Relaxed structures: HgZn5S6

One point defect at a time was put into HgZn5S6: Zn vacancy (site 1 of 5); Zn vacancy (site 3 of 5). The perfect cell has 36 atoms. Its lattice was held, and the atoms relaxed.

HgZn5S6 (P3m1), relaxed in r2SCAN+SOC:
{"group": "P3m1", "cell": {"a": 3.856, "c": 19.105}, "sites": [["Hg", "1b", "1/3", "2/3", 0.1613], ["S", "1a", 0, 0, 0.3827], ["S", "1a", 0, 0, 0.8683], ["S", "1b", "1/3", "2/3", 0.0302], ["S", "1b", "1/3", "2/3", 0.7066], ["S", "1c", "2/3", "1/3", 0.2219], ["S", "1c", "2/3", "1/3", 0.5449], ["Zn", "1a", 0, 0, 0.5049], ["Zn", "1a", 0, 0, 0.9906], ["Zn", "1b", "1/3", "2/3", 0.8285], ["Zn", "1c", "2/3", "1/3", 0.3432], ["Zn", "1c", "2/3", "1/3", 0.6668]]}

A neutral Zn vacancy (site 1 of 5) in HgZn5S6 (P3m1), 36-atom cell, relaxed in r2SCAN:
{"group": "P31m", "cell": {"a": 6.679, "c": 19.143}, "sites": [["Hg", "3c", 0, 0.3334, 0.1604], ["S", "1a", 0, 0, 0.2231], ["S", "1a", 0, 0, 0.5465], ["S", "2b", "1/3", "2/3", 0.2234], ["S", "2b", "1/3", "2/3", 0.5451], ["S", "3c", 0, 0.3335, 0.0299], ["S", "3c", 0, 0.3343, 0.7044], ["S", "3c", 0, 0.6667, 0.3839], ["S", "3c", 0, 0.6673, 0.8671], ["Zn", "1a", 0, 0, 0.3461], ["Zn", "2b", "1/3", "2/3", 0.3462], ["Zn", "2b", "1/3", "2/3", 0.6693], ["Zn", "3c", 0, 0.3332, 0.8236], ["Zn", "3c", 0, 0.6669, 0.9878], ["Zn", "3c", 0, 0.6731, 0.5093]]}

A neutral Zn vacancy (site 1 of 5) in HgZn5S6 (P3m1), 36-atom cell, relaxed in PBEsol:
{"group": "P31m", "cell": {"a": 6.641, "c": 18.984}, "sites": [["Hg", "3c", 0, 0.6663, 0.1607], ["S", "1a", 0, 0, 0.2226], ["S", "1a", 0, 0, 0.5488], ["S", "2b", "1/3", "2/3", 0.2231], ["S", "2b", "1/3", "2/3", 0.5451], ["S", "3c", 0, 0.3329, 0.8667], ["S", "3c", 0, 0.3329, 0.384], ["S", "3c", 0, 0.6665, 0.03], ["S", "3c", 0, 0.6697, 0.7036], ["Zn", "1a", 0, 0, 0.3457], ["Zn", "2b", "1/3", "2/3", 0.3463], ["Zn", "2b", "1/3", "2/3", 0.6697], ["Zn", "3c", 0, 0.3259, 0.5096], ["Zn", "3c", 0, 0.3332, 0.9879], ["Zn", "3c", 0, 0.6666, 0.8233]]}

A neutral Zn vacancy (site 1 of 5) in HgZn5S6 (P3m1), 36-atom cell, relaxed in r2SCAN+SOC:
{"group": "P31m", "cell": {"a": 6.679, "c": 19.105}, "sites": [["Hg", "3c", 0, 0.3335, 0.1607], ["S", "1a", 0, 0, 0.2224], ["S", "1a", 0, 0, 0.5465], ["S", "2b", "1/3", "2/3", 0.2227], ["S", "2b", "1/3", "2/3", 0.5449], ["S", "3c", 0, 0.3335, 0.0304], ["S", "3c", 0, 0.3344, 0.7045], ["S", "3c", 0, 0.6667, 0.3834], ["S", "3c", 0, 0.6673, 0.8674], ["Zn", "1a", 0, 0, 0.3457], ["Zn", "2b", "1/3", "2/3", 0.3459], ["Zn", "2b", "1/3", "2/3", 0.6692], ["Zn", "3c", 0, 0.3333, 0.8239], ["Zn", "3c", 0, 0.6669, 0.9883], ["Zn", "3c", 0, 0.6733, 0.5091]]}

A neutral Zn vacancy (site 3 of 5) in HgZn5S6 (P3m1), 36-atom cell, relaxed in r2SCAN:
{"group": "P31m", "cell": {"a": 6.679, "c": 19.143}, "sites": [["Hg", "1a", 0, 0, 0.1564], ["Hg", "2b", "1/3", "2/3", 0.1595], ["S", "1a", 0, 0, 0.0276], ["S", "1a", 0, 0, 0.7083], ["S", "2b", "1/3", "2/3", 0.0298], ["S", "2b", "1/3", "2/3", 0.7065], ["S", "3c", 0, 0.3337, 0.3837], ["S", "3c", 0, 0.336, 0.8663], ["S", "3c", 0, 0.6666, 0.5459], ["S", "3c", 0, 0.6688, 0.2225], ["Zn", "2b", "1/3", "2/3", 0.8299], ["Zn", "3c", 0, 0.333, 0.5074], ["Zn", "3c", 0, 0.3355, 0.985], ["Zn", "3c", 0, 0.667, 0.3446], ["Zn", "3c", 0, 0.6735, 0.6705]]}

A neutral Zn vacancy (site 3 of 5) in HgZn5S6 (P3m1), 36-atom cell, relaxed in PBEsol:
{"group": "P31m", "cell": {"a": 6.641, "c": 18.984}, "sites": [["Hg", "1a", 0, 0, 0.1572], ["Hg", "2b", "1/3", "2/3", 0.1592], ["S", "1a", 0, 0, 0.0279], ["S", "1a", 0, 0, 0.7108], ["S", "2b", "1/3", "2/3", 0.0293], ["S", "2b", "1/3", "2/3", 0.7067], ["S", "3c", 0, 0.3319, 0.2219], ["S", "3c", 0, 0.3332, 0.5462], ["S", "3c", 0, 0.6663, 0.3835], ["S", "3c", 0, 0.6684, 0.8655], ["Zn", "2b", "1/3", "2/3", 0.8305], ["Zn", "3c", 0, 0.3252, 0.671], ["Zn", "3c", 0, 0.333, 0.3443], ["Zn", "3c", 0, 0.6651, 0.9849], ["Zn", "3c", 0, 0.6668, 0.5076]]}

A neutral Zn vacancy (site 3 of 5) in HgZn5S6 (P3m1), 36-atom cell, relaxed in r2SCAN+SOC:
{"group": "P31m", "cell": {"a": 6.679, "c": 19.105}, "sites": [["Hg", "1a", 0, 0, 0.1569], ["Hg", "2b", "1/3", "2/3", 0.1597], ["S", "1a", 0, 0, 0.0282], ["S", "1a", 0, 0, 0.7085], ["S", "2b", "1/3", "2/3", 0.0302], ["S", "2b", "1/3", "2/3", 0.7065], ["S", "3c", 0, 0.3337, 0.3833], ["S", "3c", 0, 0.3359, 0.8665], ["S", "3c", 0, 0.6666, 0.5457], ["S", "3c", 0, 0.6686, 0.2219], ["Zn", "2b", "1/3", "2/3", 0.8301], ["Zn", "3c", 0, 0.333, 0.5073], ["Zn", "3c", 0, 0.3354, 0.9855], ["Zn", "3c", 0, 0.6671, 0.3442], ["Zn", "3c", 0, 0.6737, 0.6706]]}
